Tetragonal La3GeN2 from first principles

This crystal was derived from La3SnO2 (I4/mmm) by replacing O by N, then replacing Sn by Ge.

How was it computed?
r2SCAN: meta-GGA DFT (VASP), gave the structure
HSE06: hybrid DFT (VASP), at the r2SCAN geometry
PBEsol: plane-wave DFT (VASP), relaxed for itself
RPA@r2SCAN: random-phase approximation (VASP), at the r2SCAN geometry

Computing times, on virtual CPUs of a shared Intel Xeon server
Method | k-points | One run
r2SCAN (VASP) | 8×8×8 | 6 min on 2 CPUs
PBEsol (VASP) | 8×8×8 | 4.7 min on 1 CPU
revTPSS (VASP) | 8×8×8 | 16 min on 1 CPU
mBEEF (VASP) | 8×8×8 | 4.1 min on 2 CPUs
HSE06 (VASP) | 6×6×6 | 8.3 min on 12 CPUs
M06-SX (VASP) | 6×6×6 | 19 min on 12 CPUs
RPA@r2SCAN (VASP) | n/a | 6.4 h on 16 CPUs
One run is the wall time to compute the 6-atom cell from scratch, at fixed geometry with those k-points, plus any analysis of its bands, orbitals and charges, which differs between methods. HSE06 (VASP) takes its exact exchange from every second k-point along each axis. M06-SX (VASP) takes its exact exchange from every second k-point along each axis. The RPA's time for a cell covers about twenty starts of its program, on the primitive cell and several k-meshes, which count as one run.

A machine-learned potential finds that this structure, once disturbed, distorts and gains at least 63 meV per atom. The RPA's numerical error is about 5 meV per atom in a crystal with a clear gap and 15 in one without, or at times three times that, so it doesn't resolve smaller differences. HSE06 tends to make a metal's bands too wide and its moments too large, so a GGA is often nearer to measurement. The density of states is a broadened average over interpolated bands, and can be 20% or more from the value at the Fermi level itself.

Where are the atoms?
The crystal is tetragonal (I4/mmm). Its primitive cell in POSCAR format:
La3GeN2
1.0
-4.8219 0 0
0 4.8219 0
2.4109 -2.4109 -6.1867
N Ge La
2 1 3
Direct
0.8062 0.8062 0.6123
0.1938 0.1938 0.3877
0.5 0.5 0
0 0 0
0.75 0.25 0.5
0.25 0.75 0.5

What is known of its stability?
At 0 K, the machine-learned potential PET-OMat-S finds it unstable against strain.

What does the calculation predict?
Formation energy (eV/atom): r2SCAN gives −1.218, PBEsol gives −1.065, RPA@r2SCAN gives −0.945
Volume per atom (Å³): r2SCAN gives 23.97, PBEsol gives 23.20
Density of states at E_F (states/eV per atom): r2SCAN gives 0.57, HSE06 gives 0.37, PBEsol gives 0.67

It has no band gap in r2SCAN, and the states at the Fermi level are mainly Ge p and La d. It has none in HSE06 or M06-SX either.